Relaxed structures: ScInN2

In ScInN2, every In atom was replaced by Al, Ga or Y. Each began in the structure of ScInN2, and the atoms and the lattice relaxed within its symmetry.

ScAlN2 (R3m), relaxed in r2SCAN+rVV10 (VASP):
{"group": "R3m", "cell": {"a": 3.253, "c": 16.233}, "sites": [["Al", "3a", 0, 0, 0.9988], ["N", "3a", 0, 0, 0.3684], ["N", "3a", 0, 0, 0.8826], ["Sc", "3a", 0, 0, 0.5002]]}

ScGaN2 (R3m), relaxed in r2SCAN+rVV10 (VASP):
{"group": "R3m", "cell": {"a": 3.314, "c": 16.303}, "sites": [["Ga", "3a", 0, 0, 0.0009], ["N", "3a", 0, 0, 0.1205], ["N", "3a", 0, 0, 0.6294], ["Sc", "3a", 0, 0, 0.4992]]}

ScYN2 (R3m), relaxed in r2SCAN+rVV10 (VASP):
{"group": "R3m", "cell": {"a": 3.585, "c": 17.573}, "sites": [["N", "3a", 0, 0, 0.3803], ["N", "3a", 0, 0, 0.87], ["Sc", "3a", 0, 0, 0.4991], ["Y", "3a", 0, 0, 0.0006]]}

ScYN2 (R3m), held on the lattice of ScInN2, relaxed in PBEsol (Quantum ESPRESSO):
{"group": "R3m", "cell": {"a": 3.483, "c": 16.847}, "sites": [["N", "3a", 0, 0, 0.131], ["N", "3a", 0, 0, 0.6196], ["Sc", "3a", 0, 0, 0.4999], ["Y", "3a", 0, 0, 0.9995]]}

ScYN2 (R3m), held on the lattice of ScInN2, relaxed in r2SCAN+rVV10 (VASP):
{"group": "R3m", "cell": {"a": 3.499, "c": 16.94}, "sites": [["N", "3a", 0, 0, 0.1308], ["N", "3a", 0, 0, 0.6198], ["Sc", "3a", 0, 0, 0.5], ["Y", "3a", 0, 0, 0.9994]]}
